Relaxed structures: Mg4CdS5

The amount of I in Mg4CdS5 was varied, by putting it in place of one S atom (site 1 of 5) in cells of 30 and 10 atoms. In each cell the atoms and the lattice relaxed.

I substituting for S (site 1 of 5) in Mg4CdS5 (R3m), 6.67% I, spin-polarized, relaxed in PBE (Quantum ESPRESSO):
30
Lattice="6.1646 -3.5591 0.0042 6.1648 3.5596 0.0021 -2.0462 1.1814 16.9595" pbc="T T T"
Cd 4.114 -0.006 0.005
Cd 8.227 -0.001 0.007
Cd 0 0 0.668
S 2.126 -1.227 1.081
S 6.171 -1.105 1.085
S 4.043 2.327 1.083
Mg 2.082 -1.202 3.559
Mg 6.169 -1.16 3.562
Mg 4.089 2.356 3.56
S 4.128 -2.383 4.344
S 2.044 1.176 4.345
S 6.169 1.202 4.347
Mg 4.116 -2.377 6.802
Mg 2.055 1.182 6.803
Mg 6.169 1.189 6.805
S 0.002 -0.001 7.602
S 4.114 -0.003 7.592
S 8.224 -0.001 7.594
Mg 4.114 -0.004 10.045
Mg 8.225 -0.001 10.047
Mg 0.003 -0.002 10.054
S 2.056 -1.187 10.855
S 6.173 -1.183 10.856
S 4.111 2.364 10.854
Mg 1.783 -1.029 13.283
Mg 6.44 -1.033 13.285
Mg 4.115 2.058 13.283
S 2.06 1.186 14.26
S 6.168 1.183 14.262
I 4.112 -2.374 14.387

I substituting for S (site 1 of 5) in Mg4CdS5 (R3m), 6.67% I, spin-polarized, relaxed in r2SCAN (VASP):
30
Lattice="6.1104 -3.5278 0.0246 6.11 3.5271 0.0123 -1.9861 1.1466 16.8192" pbc="T T T"
Cd 0.018 -0.011 0.785
S 2.138 -1.234 1.067
S 6.151 -1.09 1.083
S 4.019 2.272 1.071
Mg 2.089 -1.206 3.524
Mg 6.141 -1.16 3.539
Mg 4.075 2.317 3.526
S 4.115 -2.376 4.313
S 2.047 1.152 4.308
S 6.136 1.179 4.32
Mg 2.054 1.161 6.746
Mg 4.097 -2.365 6.755
Mg 6.131 1.168 6.759
S 0.017 -0.01 7.544
S 4.092 -0.011 7.543
S 8.165 -0.011 7.555
Mg 0.02 -0.011 9.977
Mg 4.092 -0.013 9.976
Mg 8.167 -0.011 9.989
S 2.057 -1.187 10.787
S 6.129 -1.181 10.793
S 4.087 2.337 10.781
Mg 1.795 -1.037 13.196
Mg 6.369 -1.048 13.203
Mg 4.091 2.064 13.191
S 2.052 1.175 14.131
S 6.119 1.163 14.143
I 4.083 -2.357 14.341
Cd 2.122 1.11 16.8
Cd 6.21 1.134 16.812

I substituting for S (site 1 of 5) in Mg4CdS5 (R3m), 20% I, spin-polarized, relaxed in PBE (Quantum ESPRESSO):
10
Lattice="-2.0473 3.546 0 4.0945 0 0 -2.0473 -1.182 -18.1615" pbc="T T T"
Cd 0 2.364 -17.591
S -2.047 1.182 -16.654
Mg -2.047 1.182 -14.18
S 0 0 -13.407
Mg 0 0 -10.937
S 0 2.364 -10.157
Mg 0 2.364 -7.69
S 2.047 1.182 -6.922
Mg 2.047 1.182 -4.438
I 0 0 -2.453

I substituting for S (site 1 of 5) in Mg4CdS5 (R3m), 20% I, spin-polarized, relaxed in LDA (CP2K):
10
Lattice="-2.0186 3.4964 0 4.0373 0 0 -2.0186 -1.1655 -17.9788" pbc="T T T"
Cd 0 2.331 -17.411
S -2.019 1.165 -16.532
Mg -2.019 1.165 -14.078
S 0 0 -13.304
Mg 0 0 -10.853
S 0 2.331 -10.068
Mg 0 2.331 -7.616
S 2.019 1.165 -6.832
Mg 2.019 1.165 -4.348
I 0 0 -2.336
